Computed properties of HgMgS2 (P63mc)

HgMgS2 was derived from HgZnS2 (P63mc; itself made from ZnS by substitution) by replacing Zn by Mg.

VASP relaxed the cell in PBEsol, with PBE PAW potentials (Mg, S, Hg), a 450 eV cutoff, Gaussian smearing of 0.02 eV. That geometry also served for the hybrid HSE06@PBE (GPAW) and TPSS (VASP). A copy was also relaxed with the machine-learned potential PET-OMat-S.

Computing times, on virtual CPUs of a shared server
Method | k-points | One run
PBEsol (VASP) | 8×8×2 | not given
TPSS (VASP) | 8×8×2 | not given
HSE06@PBE (GPAW) | 5×5×1 | 3.1 min on 2 CPUs
PET-OMat-S | n/a | under 1 s on 1 CPU
One run is the wall time to compute the 8-atom cell from scratch, at fixed geometry with those k-points, plus any analysis of its bands, orbitals and charges, which differs between methods.

Spin-orbit coupling is left out of the properties listed below, though the crystal holds Hg. The formation energy's elemental references include the S8 molecule.

Property | Method and value
Band gap (eV) | PBEsol gives 0.71, HSE06@PBE gives 1.72, TPSS gives 0.93
Formation energy (eV/atom) | PBEsol gives −0.785, PET-OMat-S gives −0.762
Volume per atom (Å³) | PBEsol gives 24.00, PET-OMat-S gives 24.96
Bulk modulus (GPa) | PET-OMat-S gives 52
Harmonic-mean electron mass (m_e) | PBEsol gives 0.107
Harmonic-mean hole mass (m_e) | PBEsol gives 0.29

In PBEsol the gap is direct; the valence edge is mainly S p; the conduction edge is mainly Hg s and S s. Local-orbital optB88-vdW in the program CP2K has no result, as it failed a test of convergence.

At 0 K, PET-OMat-S finds no imaginary vibration in a supercell of 32 atoms.

The crystal is hexagonal (P63mc). Its primitive cell in extended XYZ format, in Å:
8
Lattice="2.0459 -3.5437 0 -4.0919 0 0 0 0 -13.2392" pbc="T T T"
S 0 -2.362 -0.896
S -2.046 -1.181 -7.516
S 0 0 -4.053
S 0 0 -10.672
Mg 0 -2.362 -3.351
Mg -2.046 -1.181 -9.97
Hg 0 0 -6.594
Hg 0 0 -13.214

Mg has 4 S at 2.45 to 2.46 Å; Hg has 4 S at 2.54 Å.